Crystal record: Sc7TiMo2Al6 (C2)

Sc7TiMo2Al6 was modelled from Sc4MoAl3 (I4/mmm) by replacing 12.5% of the Sc by Ti in an ordered pattern.

How was it computed?
The geometry is from PBEsol (our DFT code, 420 eV cutoff) under symmetry constraints. Values from the hybrid HSE06 (our DFT code) and the machine-learned potential PET-OMAD-S follow a separate relaxation.

Computing times, on virtual CPUs of a shared AMD EPYC server
Method | k-points | One run
PBEsol (our DFT code) | 5×6×6 | 2.1 min on 1 CPU
r2SCAN (VASP) | 5×6×6 | not given
HSE06 (our DFT code) | 5×6×6 | 2.1 min on 8 CPUs
PET-OMAD-S | n/a | under 1 s on 1 CPU
One run is the wall time to compute the 16-atom cell from scratch, at fixed geometry with those k-points, plus any analysis of its bands, orbitals and charges, which differs between methods.

HSE06 tends to make a metal's bands too wide and its moments too large, so a GGA is often nearer to measurement. The density of states is a broadened average over interpolated bands, and can be 20% or more from the value at the Fermi level itself. A review of the runs doubts the density of states, as the average over energy may be far from the value at the Fermi level itself, and can even change the other way.

Where are the atoms?
The crystal is monoclinic (C2). Its primitive cell in extended XYZ format, in Å:
16
Lattice="-4.6851 4.6661 0 -4.6943 -4.6753 0 2.3471 2.3376 6.6409" pbc="T T T"
Al -6.957 2.345 0.034
Al -2.418 2.317 0.034
Al -4.711 4.563 3.202
Al -4.663 0.099 3.202
Al -2.438 2.305 3.348
Al -6.937 2.356 3.348
Ti -4.687 2.331 1.536
Sc -4.692 -2.34 1.634
Sc -2.34 4.668 5.005
Sc -2.345 -0.002 5.107
Sc -7.034 -0.007 1.619
Sc -2.345 -0.002 1.589
Sc -4.687 2.331 5.081
Sc 0.002 2.335 4.961
Mo -4.692 4.563 0.072
Mo -4.683 0.098 0.072

What does the calculation predict?
Property | PBEsol | HSE06 | PET-OMAD-S
Formation energy (eV/atom) | −0.373 | −0.422 | −0.341
Volume per atom (Å³) | 18.18 | 18.62 | 18.20
Bulk modulus (GPa) | n/a | n/a | 87
Density of states within 0.4 eV of E_F (states/eV per atom) | 0.53 | 0.33 | n/a

It has no band gap in PBEsol. It has none in HSE06 either.

What is known of its stability?
At 0 K, PET-OMAD-S finds no imaginary vibration in a supercell of 64 atoms. Its PBEsol energy of mixing from Sc4MoAl3 and Ti4MoAl3 in the I4/mmm structure is −8 meV/atom.